Relaxed structures: NiTe

The outermost plane of Te on both faces of a (11-20) film of NiTe was replaced by S or Se. The film has 16 atoms in its cell. They relaxed, at the in-plane lattice that an earlier step gave it.

A (11-20) film of NiTe, about 8 Å thick, relaxed in PBEsol (VASP):
16
Lattice="5.1801 0 0 0 6.88 0 0 0 18.9583" pbc="T T F"
Te 3.885 1.329 6.457
Te 1.295 5.551 6.457
Ni 0 3.44 6.9
Ni 2.59 3.44 6.9
Ni 0 0 8.371
Ni 2.59 0 8.371
Te 1.295 2.208 8.607
Te 3.885 4.672 8.607
Te 3.885 1.232 10.352
Te 1.295 5.648 10.352
Ni 0 3.44 10.587
Ni 2.59 3.44 10.587
Ni 0 0 12.058
Ni 2.59 0 12.058
Te 1.295 2.111 12.501
Te 3.885 4.769 12.501

A (11-20) film of NiTe, about 8 Å thick, with S for the outermost Te, relaxed in PBEsol (VASP):
16
Lattice="5.1801 0 0 0 6.88 0 0 0 19.0444" pbc="T T F"
S 3.885 1.646 6.8
S 1.295 5.234 6.8
Ni 0 3.44 7.041
Ni 2.59 3.44 7.041
Ni 0 0 8.304
Ni 2.59 0 8.304
Te 1.295 2.19 8.734
Te 3.885 4.69 8.734
Te 3.885 1.25 10.311
Te 1.295 5.63 10.311
Ni 0 3.44 10.74
Ni 2.59 3.44 10.74
Ni 0 0 12.003
Ni 2.59 0 12.003
S 1.295 1.794 12.244
S 3.885 5.086 12.244

A (11-20) film of NiTe, about 8 Å thick, with Se for the outermost Te, relaxed in PBEsol (VASP):
16
Lattice="5.1801 0 0 0 6.88 0 0 0 19.0444" pbc="T T F"
Se 3.885 1.496 6.684
Se 1.295 5.384 6.684
Ni 0 3.44 7.006
Ni 2.59 3.44 7.006
Ni 0 0 8.344
Ni 2.59 0 8.344
Te 1.295 2.2 8.702
Te 3.885 4.68 8.702
Te 3.885 1.24 10.343
Te 1.295 5.64 10.343
Ni 0 3.44 10.7
Ni 2.59 3.44 10.7
Ni 0 0 12.039
Ni 2.59 0 12.039
Se 1.295 1.944 12.36
Se 3.885 4.936 12.36
